Tetragonal NaLuVO4 from first principles

The starting structure is that of Eu2TiO4 (I4/mmm), with Eu replaced by equal parts of Na and Lu and Ti replaced by V in one ordered arrangement.

PBE: plane-wave DFT (VASP), gave the structure
PET-OMat-S: machine-learned potential, relaxed for itself

Computing times, on virtual CPUs of a shared server
Method | k-points | One run
PBE (VASP) | 10×10×10 | 2.5 min on 4 CPUs
r2SCAN (VASP) | 10×10×10 | 8.6 min on 4 CPUs
PET-OMat-S | n/a | under 1 s on 1 CPU
One run is the wall time to compute the 7-atom cell from scratch, at fixed geometry with those k-points, plus any analysis of its bands, orbitals and charges, which differs between methods.

A machine-learned potential finds that this structure, once disturbed, distorts and gains at least 73 meV per atom. The density of states is a broadened average over interpolated bands, and can be 20% or more from the value at the Fermi level itself. PBE often misses the gap of magnetic compounds like this one. PBE (VASP): With the Lu_3 pseudopotential, Lu's bonds to O and F come out up to about 1% shorter than in all-electron runs with the same functional, and volumes up to 4% smaller. Bulk NaLuVO4 was computed with parallel spins. At its relaxed geometry under PBE, the lower of two antiparallel starts ends within 15 meV per magnetic atom, so the true order is left open.

Method | Formation energy (eV/atom) | Spin moment per atom (μB) | Volume per atom (Å³) | Density of states at E_F (states/eV per atom)
PBE | −2.603 | 0.12 | 11.48 | 0.52
PET-OMat-S | n/a | n/a | 11.87 | n/a

It has no band gap in PBE, and the states at the Fermi level are mainly V d.

At 0 K, PET-OMat-S finds it unstable, with imaginary vibration at the zone centre (down to 114i cm⁻¹).

{"space_group": "I4mm (No. 107)", "abc_angstrom": [3.729, 3.729, 11.556], "angles": [90, 90, 90], "sites": [["O", "2a", 0, 0, 0.8286], ["O", "2a", 0, 0, 0.1657], ["O", "4b", 0, 0.5, 0.0099], ["Na", "2a", 0, 0, 0.353], ["V", "2a", 0, 0, 0.9897], ["Lu", "2a", 0, 0, 0.6433]]}